Orthorhombic Pb2SnHfS6 from first principles

Pb2SnHfS6 was derived from Pb2ZrTiS6 (Amm2; itself made from PbZrO3 by substitution) by replacing Zr by Sn, then replacing Ti by Hf.

How was it computed?
The geometry is from PBEsol (VASP, 500 eV cutoff) under symmetry constraints. Values from the machine-learned potential MACE-MPA-0 follow a separate relaxation.

Computing times, on virtual CPUs of a shared server
Method | k-points | One run
PBEsol (VASP) | 3×4×4 | 2.7 min on 1 CPU
r2SCAN (VASP) | 3×4×4 | 6.3 min on 1 CPU
HSEsol (VASP) | 2×3×3 | 5.6 min on 2 CPUs
MACE-MPA-0 | n/a | under 1 s on 1 CPU
One run is the wall time to compute the 10-atom cell from scratch, at fixed geometry with those k-points, plus any analysis of its bands, orbitals and charges, which differs between methods.

The cell's proportions changed by 60% as it relaxed. A machine-learned potential finds that this structure, once disturbed, distorts and gains at least 80 meV per atom. The formation energy's elemental references include the S8 molecule.

What does the calculation predict?
Property | PBEsol | MACE-MPA-0
Formation energy (eV/atom) | −0.644 | −0.651
Volume per atom (Å³) | 24.95 | 26.76

It has no band gap in PBEsol.

What is known of its stability?
At 0 K, MACE-MPA-0 finds it unstable, with imaginary vibration at the zone centre (down to 51i cm⁻¹).

Where are the atoms?
data_Pb2SnHfS6
_symmetry_space_group_name_H-M 'Amm2'
_symmetry_Int_Tables_number 38
_cell_length_a 9.997
_cell_length_b 7.038
_cell_length_c 7.093
_cell_angle_alpha 90
_cell_angle_beta 90
_cell_angle_gamma 90
loop_
_atom_site_label
_atom_site_fract_x
_atom_site_fract_y
_atom_site_fract_z
S1 0 0.268 0.2991
S2 0.2475 0 0.5471
S3 0.5 0.2983 0.3255
Hf1 0 0 0.5157
Sn1 0.5 0 0.5023
Pb1 0.2437 0 0.9263

Hf has 6 S at 2.43 to 2.59 Å; Sn has 6 S at 2.45 to 2.70 Å; Pb has 5 S at 2.69 to 3.07 Å.